Relaxed structures: Ga2O3

Biaxial strain was applied to Ga2O3 in the (0001) plane. Positive strain is tensile. The atoms and the rest of the lattice relaxed, so that the only stress is the imposed one.

Ga2O3 (R-3c), -3% biaxial strain in the (0001) plane, relaxed in PBEsol (Quantum ESPRESSO):
{"group": "R-3c", "cell": {"a": 4.855, "c": 13.777}, "sites": [["Ga", "12c", 0, 0, 0.1465], ["O", "18e", 0, 0.304, 0.75]]}

Ga2O3 (R-3c), -1.5% biaxial strain in the (0001) plane, relaxed in PBEsol (Quantum ESPRESSO):
{"group": "R-3c", "cell": {"a": 4.93, "c": 13.617}, "sites": [["Ga", "12c", 0, 0, 0.1453], ["O", "18e", 0, 0.3032, 0.25]]}

Ga2O3 (R-3c), +1.5% biaxial strain in the (0001) plane, relaxed in PBEsol (Quantum ESPRESSO):
{"group": "R-3c", "cell": {"a": 5.08, "c": 13.3}, "sites": [["Ga", "12c", 0, 0, 0.1433], ["O", "18e", 0, 0.3024, 0.75]]}

Ga2O3 (R-3c), +3% biaxial strain in the (0001) plane, relaxed in PBEsol (Quantum ESPRESSO):
{"group": "R-3c", "cell": {"a": 5.155, "c": 13.155}, "sites": [["Ga", "12c", 0, 0, 0.1424], ["O", "18e", 0, 0.3022, 0.75]]}

Ga2O3 (R-3c), +3% biaxial strain in the (0001) plane, other dimensions held, relaxed in PBEsol (Quantum ESPRESSO):
{"group": "R-3c", "cell": {"a": 5.155, "c": 13.452}, "sites": [["Ga", "12c", 0, 0, 0.1433], ["O", "18e", 0, 0.3023, 0.75]]}
